Relaxed structures: MgRh3B

In MgRh3B, every Rh atom was replaced by Cu or Ag. Each began in the structure of MgRh3B, and the atoms and the lattice relaxed within its symmetry.

MgRh3B (P63/mmc), relaxed in PBEsol (our DFT code):
{"group": "P6_3/mmc", "cell": {"a": 5.609, "c": 4.792}, "sites": [["B", "2a", 0, 0, 0], ["Mg", "2c", "1/3", "2/3", 0.25], ["Rh", "6h", 0.1729, 0.3458, 0.75]]}

MgRh3B (P63/mmc), relaxed in optB86b-vdW (VASP):
{"group": "P6_3/mmc", "cell": {"a": 5.638, "c": 4.82}, "sites": [["B", "2a", 0, 0, 0], ["Mg", "2c", "1/3", "2/3", 0.25], ["Rh", "6h", 0.1732, 0.3465, 0.75]]}

MgCu3B (P63/mmc), unstable to distortion according to a learned potential, relaxed in PBEsol (our DFT code):
{"group": "P6_3/mmc", "cell": {"a": 5.587, "c": 4.338}, "sites": [["B", "2a", 0, 0, 0], ["Cu", "6h", 0.181, 0.3619, 0.75], ["Mg", "2c", "1/3", "2/3", 0.25]]}

MgCu3B (P63/mmc), unstable to distortion according to a learned potential, relaxed in optB86b-vdW (VASP):
{"group": "P6_3/mmc", "cell": {"a": 5.637, "c": 4.364}, "sites": [["B", "2a", 0, 0, 0], ["Cu", "6h", 0.1816, 0.3631, 0.75], ["Mg", "2c", "1/3", "2/3", 0.25]]}

MgAg3B (P63/mmc), unstable to distortion according to a learned potential, relaxed in PBEsol (our DFT code):
{"group": "P6_3/mmc", "cell": {"a": 6.272, "c": 4.479}, "sites": [["Ag", "6h", 0.1821, 0.3642, 0.75], ["B", "2a", 0, 0, 0], ["Mg", "2c", "1/3", "2/3", 0.25]]}

MgAg3B (P63/mmc), unstable to distortion according to a learned potential, relaxed in optB86b-vdW (VASP):
{"group": "P6_3/mmc", "cell": {"a": 6.336, "c": 4.48}, "sites": [["Ag", "6h", 0.183, 0.3659, 0.75], ["B", "2a", 0, 0, 0], ["Mg", "2c", "1/3", "2/3", 0.25]]}

MgAg3B (P63/mmc), held on the lattice of MgRh3B, relaxed in r2SCAN (our DFT code):
{"group": "P6_3/mmc", "cell": {"a": 5.621, "c": 4.834}, "sites": [["Ag", "6h", 0.1799, 0.3599, 0.75], ["B", "2a", 0, 0, 0], ["Mg", "2c", "1/3", "2/3", 0.25]]}

MgAg3B (P63/mmc), held on the lattice of MgRh3B, relaxed in PBEsol (our DFT code):
{"group": "P6_3/mmc", "cell": {"a": 5.609, "c": 4.792}, "sites": [["Ag", "6h", 0.1798, 0.3596, 0.75], ["B", "2a", 0, 0, 0], ["Mg", "2c", "1/3", "2/3", 0.25]]}

MgAg3B (P63/mmc), held on the lattice of MgRh3B, relaxed in optB86b-vdW (VASP):
{"group": "P6_3/mmc", "cell": {"a": 5.638, "c": 4.82}, "sites": [["Ag", "6h", 0.1802, 0.3605, 0.75], ["B", "2a", 0, 0, 0], ["Mg", "2c", "1/3", "2/3", 0.25]]}
